Relaxed structures: Sr3Ag9In2

In Sr3Ag9In2, one Sr atom in 6 (18-fold site) was replaced by Ca, Ba or La. All runs used one cell of 28 atoms, in which the atoms and the lattice relaxed.

Sr3Ag9In2 (C2/m), relaxed in r2SCAN:
{"group": "C2/m", "cell": {"a": 14.968, "b": 9.696, "c": 4.768, "beta": 108.49}, "sites": [["Ag", "2b", 0, 0.5, 0], ["Ag", "8j", 0.1331, 0.2846, 0.1333], ["Ag", "8j", 0.1676, 0.1442, 0.6676], ["In", "4h", 0, 0.3067, 0.5], ["Sr", "2a", 0, 0, 0], ["Sr", "4i", 0.2059, 0.5, 0.7061]]}

Sr3Ag9In2 (C2/m), relaxed in PBEsol:
{"group": "C2/m", "cell": {"a": 14.76, "b": 9.61, "c": 4.708, "beta": 108.5}, "sites": [["Ag", "2b", 0, 0.5, 0], ["Ag", "8j", 0.1321, 0.2846, 0.1323], ["Ag", "8j", 0.1692, 0.1445, 0.6691], ["In", "4h", 0, 0.3049, 0.5], ["Sr", "2a", 0, 0, 0], ["Sr", "4i", 0.2054, 0.5, 0.7055]]}

Sr3Ag9In2 (C2/m), relaxed in HSE06:
{"group": "C2/m", "cell": {"a": 15.122, "b": 9.719, "c": 4.856, "beta": 108.71}, "sites": [["Ag", "2b", 0, 0.5, 0], ["Ag", "8j", 0.1314, 0.2844, 0.1314], ["Ag", "8j", 0.1674, 0.1462, 0.6673], ["In", "4h", 0, 0.3101, 0.5], ["Sr", "2a", 0, 0, 0], ["Sr", "4i", 0.2067, 0.5, 0.7069]]}

Ca substituting for Sr (18-fold site) in Sr3Ag9In2 (C2/m), 1 in 6, relaxed in r2SCAN:
{"group": "C2/m", "cell": {"a": 14.875, "b": 9.688, "c": 9.552, "beta": 108.84}, "sites": [["Ag", "2b", 0, 0.5, 0], ["Ag", "2d", 0, 0.5, 0.5], ["Ag", "8j", 0.1288, 0.2782, 0.0643], ["Ag", "8j", 0.133, 0.2838, 0.5665], ["Ag", "8j", 0.1674, 0.1432, 0.3337], ["Ag", "8j", 0.1694, 0.144, 0.8347], ["Ca", "2a", 0, 0, 0], ["In", "8j", 0.0007, 0.3038, 0.7504], ["Sr", "2c", 0, 0, 0.5], ["Sr", "4i", 0.2041, 0.5, 0.3506], ["Sr", "4i", 0.206, 0.5, 0.8541]]}

Ca substituting for Sr (18-fold site) in Sr3Ag9In2 (C2/m), 1 in 6, relaxed in PBEsol:
{"group": "C2/m", "cell": {"a": 14.676, "b": 9.595, "c": 9.443, "beta": 108.91}, "sites": [["Ag", "2b", 0, 0.5, 0], ["Ag", "2d", 0, 0.5, 0.5], ["Ag", "8j", 0.1279, 0.2782, 0.0639], ["Ag", "8j", 0.132, 0.2836, 0.5659], ["Ag", "8j", 0.169, 0.1436, 0.3346], ["Ag", "8j", 0.1715, 0.1447, 0.8358], ["Ca", "2a", 0, 0, 0], ["In", "8j", 0.0008, 0.3022, 0.7501], ["Sr", "2c", 0, 0, 0.5], ["Sr", "4i", 0.2037, 0.5, 0.3505], ["Sr", "4i", 0.2054, 0.5, 0.8536]]}

Ca substituting for Sr (18-fold site) in Sr3Ag9In2 (C2/m), 1 in 6, relaxed in HSE06:
{"group": "C2/m", "cell": {"a": 15.011, "b": 9.736, "c": 9.703, "beta": 108.93}, "sites": [["Ag", "2b", 0, 0.5, 0], ["Ag", "2d", 0, 0.5, 0.5], ["Ag", "8j", 0.1269, 0.2777, 0.0635], ["Ag", "8j", 0.1314, 0.2836, 0.5657], ["Ag", "8j", 0.1674, 0.1448, 0.3338], ["Ag", "8j", 0.1694, 0.1458, 0.8349], ["Ca", "2a", 0, 0, 0], ["In", "8j", 0.0007, 0.3064, 0.7501], ["Sr", "2c", 0, 0, 0.5], ["Sr", "4i", 0.2046, 0.5, 0.3507], ["Sr", "4i", 0.2064, 0.5, 0.8544]]}

Ba substituting for Sr (18-fold site) in Sr3Ag9In2 (C2/m), 1 in 6, relaxed in r2SCAN:
{"group": "C2/m", "cell": {"a": 15.106, "b": 9.649, "c": 9.578, "beta": 108.56}, "sites": [["Ag", "2b", 0, 0.5, 0], ["Ag", "2d", 0, 0.5, 0.5], ["Ag", "8j", 0.1331, 0.2853, 0.5663], ["Ag", "8j", 0.1361, 0.29, 0.0677], ["Ag", "8j", 0.1669, 0.1457, 0.8326], ["Ag", "8j", 0.168, 0.1463, 0.3343], ["Ba", "2a", 0, 0, 0], ["In", "8j", 0.0004, 0.311, 0.2512], ["Sr", "2c", 0, 0, 0.5], ["Sr", "4i", 0.2066, 0.5, 0.8518], ["Sr", "4i", 0.2079, 0.5, 0.3552]]}

Ba substituting for Sr (18-fold site) in Sr3Ag9In2 (C2/m), 1 in 6, relaxed in PBEsol:
{"group": "C2/m", "cell": {"a": 14.881, "b": 9.588, "c": 9.434, "beta": 108.6}, "sites": [["Ag", "2b", 0, 0.5, 0], ["Ag", "2d", 0, 0.5, 0.5], ["Ag", "8j", 0.1321, 0.2853, 0.5658], ["Ag", "8j", 0.1349, 0.2895, 0.067], ["Ag", "8j", 0.1683, 0.1454, 0.8335], ["Ag", "8j", 0.1696, 0.1462, 0.335], ["Ba", "2a", 0, 0, 0], ["In", "8j", 0.0004, 0.3082, 0.2508], ["Sr", "2c", 0, 0, 0.5], ["Sr", "4i", 0.206, 0.5, 0.8517], ["Sr", "4i", 0.207, 0.5, 0.3547]]}

Ba substituting for Sr (18-fold site) in Sr3Ag9In2 (C2/m), 1 in 6, relaxed in HSE06:
{"group": "C2/m", "cell": {"a": 15.251, "b": 9.68, "c": 9.733, "beta": 108.61}, "sites": [["Ag", "2b", 0, 0.5, 0], ["Ag", "2d", 0, 0.5, 0.5], ["Ag", "8j", 0.1315, 0.2851, 0.5655], ["Ag", "8j", 0.1349, 0.2902, 0.0671], ["Ag", "8j", 0.1668, 0.1475, 0.8327], ["Ag", "8j", 0.1678, 0.1483, 0.3341], ["Ba", "2a", 0, 0, 0], ["In", "8j", 0.0004, 0.3136, 0.2508], ["Sr", "2c", 0, 0, 0.5], ["Sr", "4i", 0.207, 0.5, 0.8519], ["Sr", "4i", 0.2084, 0.5, 0.3557]]}

La substituting for Sr (18-fold site) in Sr3Ag9In2 (C2/m), 1 in 6, relaxed in r2SCAN:
{"group": "C2/m", "cell": {"a": 14.9, "b": 9.675, "c": 9.534, "beta": 108.59}, "sites": [["Ag", "2b", 0, 0.5, 0], ["Ag", "2d", 0, 0.5, 0.5], ["Ag", "8j", 0.1323, 0.284, 0.0662], ["Ag", "8j", 0.1346, 0.2843, 0.5673], ["Ag", "8j", 0.1657, 0.1432, 0.3315], ["Ag", "8j", 0.1666, 0.143, 0.8346], ["In", "8j", 0.0003, 0.3069, 0.7495], ["La", "2a", 0, 0, 0], ["Sr", "2c", 0, 0, 0.5], ["Sr", "4i", 0.206, 0.5, 0.8529], ["Sr", "4i", 0.2066, 0.5, 0.3537]]}

La substituting for Sr (18-fold site) in Sr3Ag9In2 (C2/m), 1 in 6, relaxed in PBEsol:
{"group": "C2/m", "cell": {"a": 14.677, "b": 9.618, "c": 9.397, "beta": 108.65}, "sites": [["Ag", "2b", 0, 0.5, 0], ["Ag", "2d", 0, 0.5, 0.5], ["Ag", "8j", 0.1314, 0.284, 0.0657], ["Ag", "8j", 0.1339, 0.2845, 0.5668], ["Ag", "8j", 0.1668, 0.1428, 0.3319], ["Ag", "8j", 0.1681, 0.1428, 0.8354], ["In", "8j", 0.0003, 0.3052, 0.7492], ["La", "2a", 0, 0, 0], ["Sr", "2c", 0, 0, 0.5], ["Sr", "4i", 0.2054, 0.5, 0.8526], ["Sr", "4i", 0.2062, 0.5, 0.3535]]}

La substituting for Sr (18-fold site) in Sr3Ag9In2 (C2/m), 1 in 6, relaxed in HSE06:
{"group": "C2/m", "cell": {"a": 15.047, "b": 9.718, "c": 9.658, "beta": 108.53}, "sites": [["Ag", "2b", 0, 0.5, 0], ["Ag", "2d", 0, 0.5, 0.5], ["Ag", "8j", 0.1304, 0.2832, 0.0654], ["Ag", "8j", 0.1328, 0.284, 0.5664], ["Ag", "8j", 0.166, 0.1446, 0.3317], ["Ag", "8j", 0.1668, 0.1442, 0.8348], ["In", "8j", 0.0004, 0.3073, 0.7499], ["La", "2a", 0, 0, 0], ["Sr", "2c", 0, 0, 0.5], ["Sr", "4i", 0.2061, 0.5, 0.8532], ["Sr", "4i", 0.2064, 0.5, 0.3533]]}
